Relaxed structures: Li2Mn3NbO8

In Li2Mn3NbO8, every Nb atom was replaced by V, Sb or Ta. Each began in the structure of Li2Mn3NbO8, and the atoms and the lattice relaxed within its symmetry.

Li2Mn3NbO8 (C2/m), spin-polarized, relaxed in vdW-DF (SIESTA):
{"group": "C2/m", "cell": {"a": 10.196, "b": 6.226, "c": 6.235, "beta": 125.77}, "sites": [["Li", "4i", 0.1224, 0, 0.3885], ["Mn", "2b", 0, 0.5, 0], ["Mn", "4e", 0.25, 0.25, 0], ["Nb", "2d", 0, 0.5, 0.5], ["O", "4i", 0.2323, 0.5, 0.1906], ["O", "4i", 0.2368, 0.5, 0.7327], ["O", "8j", 0.0157, 0.273, 0.7552]]}

Li2Mn3VO8 (C2/m), spin-polarized, relaxed in vdW-DF (SIESTA):
{"group": "C2/m", "cell": {"a": 10.019, "b": 6.087, "c": 5.938, "beta": 125.14}, "sites": [["Li", "4i", 0.122, 0, 0.3737], ["Mn", "2b", 0, 0.5, 0], ["Mn", "4e", 0.25, 0.25, 0], ["O", "4i", 0.229, 0.5, 0.7414], ["O", "4i", 0.2371, 0.5, 0.2076], ["O", "8j", 0.0136, 0.277, 0.7726], ["V", "2d", 0, 0.5, 0.5]]}

Li2Mn3SbO8 (C2/m), spin-polarized, unstable to distortion according to a learned potential, relaxed in PBE (VASP):
{"group": "C2/m", "cell": {"a": 10.072, "b": 6.116, "c": 6.226, "beta": 125.17}, "sites": [["Li", "4i", 0.1261, 0, 0.3937], ["Mn", "2b", 0, 0.5, 0], ["Mn", "4e", 0.25, 0.25, 0], ["O", "4i", 0.2313, 0.5, 0.1838], ["O", "4i", 0.239, 0.5, 0.7333], ["O", "8j", 0.0141, 0.2728, 0.755], ["Sb", "2d", 0, 0.5, 0.5]]}

Li2Mn3SbO8 (C2/m), spin-polarized, unstable to distortion according to a learned potential, relaxed in vdW-DF (SIESTA):
{"group": "C2/m", "cell": {"a": 10.209, "b": 6.208, "c": 6.336, "beta": 125.32}, "sites": [["Li", "4i", 0.1269, 0, 0.3968], ["Mn", "2b", 0, 0.5, 0], ["Mn", "4e", 0.25, 0.25, 0], ["O", "4i", 0.2312, 0.5, 0.185], ["O", "4i", 0.2419, 0.5, 0.7402], ["O", "8j", 0.0145, 0.271, 0.7589], ["Sb", "2d", 0, 0.5, 0.5]]}

Li2Mn3TaO8 (C2/m), spin-polarized, relaxed in vdW-DF (SIESTA):
{"group": "C2/m", "cell": {"a": 10.206, "b": 6.225, "c": 6.242, "beta": 125.8}, "sites": [["Li", "4i", 0.1225, 0, 0.3874], ["Mn", "2b", 0, 0.5, 0], ["Mn", "4e", 0.25, 0.25, 0], ["O", "4i", 0.2317, 0.5, 0.1895], ["O", "4i", 0.237, 0.5, 0.7317], ["O", "8j", 0.0152, 0.2738, 0.7528], ["Ta", "2d", 0, 0.5, 0.5]]}
